Orthorhombic Y6V6P17 from first principles

The starting structure is that of La6Ni6P17 (I-43m), with Ni replaced by V, and La replaced by Y.

VASP relaxed the atoms and the lattice in PBE, with PBE PAW potentials (P, V_pv, Y_sv), a 520 eV cutoff, Gaussian smearing of 0.1 eV and 4×4×4 k-points along the computed cell's own vectors. The spins are collinear and spin–orbit coupling is left out, so no moment has an orbital part. An atom's moment is the part within a sphere round it, so the atoms' moments needn't add up to the cell's. In a test, such moments on V to Ni lay typically 0.2 to 0.4 μB from measured ordered moments. In a test, a search of spin orders like the one below ended with antiparallel spins for three in four known antiferromagnets, and with parallel ones for seven in eight ferromagnets.

Computing times, on virtual CPUs of a shared Intel Xeon server
Method | k-points | Work | Runs | Total CPU time
PBE (VASP) | 4×4×4 | 1 cell of 29 atoms, relaxed | 24 | 48 h
A total includes any relaxation, mostly from another method's geometry, and further runs for band edges, spin states, other properties or references, whose cells and meshes can differ.

A machine-learned potential finds that the relaxed structure, once disturbed, distorts and gains about 104 meV per atom or more. The PBE formation energy is against the pure elements, each relaxed by the same method, and has no fitted corrections. In a test on known compounds, such values lay typically 0.05 eV per atom from measured enthalpies, and over 0.18 in one case of ten. It doesn't show whether the crystal is stable against other compounds.

The crystal is orthorhombic (Fmm2). Its 29-atom cell in extended XYZ format, in Å:
29
Lattice="-4.7259 5.4709 4.7258 5.2527 -5.4709 5.2528 4.7259 5.4709 -4.7258" pbc="T T T"
P 0 10.933 0
P 2.839 3.144 2.839
P 2.414 -2.327 2.414
P -2.048 2.515 2.048
P 2.048 2.515 -2.048
P 3.09 3.577 0.703
P -0.51 7.715 2.758
P 2.01 4.726 -2.01
P 2.441 6.391 2.442
P 5.763 2.244 2.495
P 0.702 3.577 3.09
P 4.55 -1.894 2.162
P 2.495 2.244 5.763
P 2.758 7.715 -0.51
P 2.162 -1.894 4.55
P 2.811 0.92 2.811
P -2.01 4.726 2.01
V 0.263 2.211 4.989
V 5.021 0.123 3.311
V 0.232 5.594 1.942
V 1.942 5.594 0.232
V 3.311 0.123 5.021
V 4.989 2.211 0.263
Y 0 8.151 0
Y 4.889 5.053 -1.834
Y 5.089 5.053 2.361
Y -1.834 5.053 4.889
Y 2.361 5.053 5.089
Y 0 2.901 0

Spin moments in μB, in the same order of atoms:
PBE: 0.00 0.00 0.00 0.00 0.00 −0.04 −0.01 0.00 0.00 −0.01 0.04 0.04 0.01 0.01 −0.04 0.00 0.00 −1.69 −0.69 −0.69 0.69 0.69 1.69 0.00 −0.04 −0.04 0.04 0.04 0.00

Net spin moment of the 29-atom cell: PBE gives 0.01 μB
Formation energy: PBE gives −0.611 eV/atom
Volume: PBE gives 18.73 Å³ per atom

In PBE the state given has antiparallel spins that cancel, and no gap or one of under 0.1 eV. Its spins started with sizes of 2.5 μB on V. The crystal was first relaxed from a start with parallel spins, and two other patterns of signs were then tried at that geometry. The lower lay 48 meV per atom of V below the first state, so it was relaxed in its turn and is the one given. The first had parallel spins, with a net moment of 11.99 μB for this cell. An order that wasn't tried may lie lower. The relaxation kept the symmetry of the atoms and their starting spins. Any distortions of under 0.02 Å were then averaged out. The crystal started in the space group I-43m and ended in Fmm2. That change may belong to this one state at 0 K, and need not be seen in a sample.